Relaxed structures: RuIr2Co2

The outermost plane of Ir on both faces of a (0001) film of RuIr2Co2 was replaced by Cu, Rh or Ag. The film has 5 atoms in its cell. They relaxed, at the in-plane lattice that an earlier step gave it.

A (0001) film of RuIr2Co2, about 10 Å thick (on the ordered crystal's own axes), spin-polarized, relaxed in PBEsol (our DFT code):
5
Lattice="2.6369 0 0 -1.3185 2.2836 0 0 0 21.2137" pbc="T T F"
Ir 0 0 6.542
Co 0 1.522 8.56
Ru 1.318 0.761 10.607
Co 0 0 12.653
Ir 0 1.522 14.672

A (0001) film of RuIr2Co2, about 10 Å thick (on the ordered crystal's own axes), spin-polarized, relaxed in BEEF-vdW (VASP) (doubtful):
5
Lattice="2.6369 0 0 -1.3185 2.2836 0 0 0 21.2137" pbc="T T F"
Ir 0 0 6.409
Co 0 1.522 8.489
Ru 1.318 0.761 10.607
Co 0 0 12.724
Ir 0 1.522 14.805

A (0001) film of RuIr2Co2, about 10 Å thick (on the ordered crystal's own axes), with Cu for the outermost Ir, spin-polarized, relaxed in PBEsol (our DFT code):
5
Lattice="2.6369 0 0 -1.3185 2.2836 0 0 0 21.1296" pbc="T T F"
Cu 0 0 6.616
Co 0 1.522 8.566
Ru 1.318 0.761 10.565
Co 0 0 12.563
Cu 0 1.522 14.514

A (0001) film of RuIr2Co2, about 10 Å thick (on the ordered crystal's own axes), with Cu for the outermost Ir, spin-polarized, relaxed in BEEF-vdW (VASP):
5
Lattice="2.6369 0 0 -1.3185 2.2836 0 0 0 21.1296" pbc="T T F"
Cu 0 0 6.457
Co 0 1.522 8.501
Ru 1.318 0.761 10.565
Co 0 0 12.628
Cu 0 1.522 14.673

A (0001) film of RuIr2Co2, about 10 Å thick (on the ordered crystal's own axes), with Cu for the outermost Ir, spin-polarized, relaxed in r2SCAN (our DFT code) (doubtful):
5
Lattice="2.6369 0 0 -1.3185 2.2836 0 0 0 21.1296" pbc="T T F"
Cu 0 0 6.51
Co 0 1.522 8.479
Ru 1.318 0.761 10.565
Co 0 0 12.65
Cu 0 1.522 14.62

A (0001) film of RuIr2Co2, about 10 Å thick (on the ordered crystal's own axes), with Rh for the outermost Ir, spin-polarized, relaxed in PBEsol (our DFT code):
5
Lattice="2.6369 0 0 -1.3185 2.2836 0 0 0 21.1296" pbc="T T F"
Rh 0 0 6.506
Co 0 1.522 8.508
Ru 1.318 0.761 10.565
Co 0 0 12.621
Rh 0 1.522 14.623

A (0001) film of RuIr2Co2, about 10 Å thick (on the ordered crystal's own axes), with Rh for the outermost Ir, spin-polarized, relaxed in BEEF-vdW (VASP):
5
Lattice="2.6369 0 0 -1.3185 2.2836 0 0 0 21.1296" pbc="T T F"
Rh 0 0 6.375
Co 0 1.522 8.441
Ru 1.318 0.761 10.565
Co 0 0 12.689
Rh 0 1.522 14.755

A (0001) film of RuIr2Co2, about 10 Å thick (on the ordered crystal's own axes), with Rh for the outermost Ir, spin-polarized, relaxed in r2SCAN (our DFT code) (doubtful):
5
Lattice="2.6369 0 0 -1.3185 2.2836 0 0 0 21.1296" pbc="T T F"
Rh 0 0 6.399
Co 0 1.522 8.435
Ru 1.318 0.761 10.565
Co 0 0 12.695
Rh 0 1.522 14.731

A (0001) film of RuIr2Co2, about 10 Å thick (on the ordered crystal's own axes), with Ag for the outermost Ir, spin-polarized, relaxed in PBEsol (our DFT code):
5
Lattice="2.6369 0 0 -1.3185 2.2836 0 0 0 21.1296" pbc="T T F"
Ag 0 0 6.323
Co 0 1.522 8.577
Ru 1.318 0.761 10.565
Co 0 0 12.553
Ag 0 1.522 14.807

A (0001) film of RuIr2Co2, about 10 Å thick (on the ordered crystal's own axes), with Ag for the outermost Ir, spin-polarized, relaxed in BEEF-vdW (VASP):
5
Lattice="2.6369 0 0 -1.3185 2.2836 0 0 0 21.1296" pbc="T T F"
Ag 0 0 6.141
Co 0 1.522 8.509
Ru 1.318 0.761 10.565
Co 0 0 12.621
Ag 0 1.522 14.989

A (0001) film of RuIr2Co2, about 10 Å thick (on the ordered crystal's own axes), with Ag for the outermost Ir, spin-polarized, relaxed in r2SCAN (our DFT code) (doubtful):
5
Lattice="2.6369 0 0 -1.3185 2.2836 0 0 0 21.1296" pbc="T T F"
Ag 0 0 6.205
Co 0 1.522 8.51
Ru 1.318 0.761 10.565
Co 0 0 12.619
Ag 0 1.522 14.924
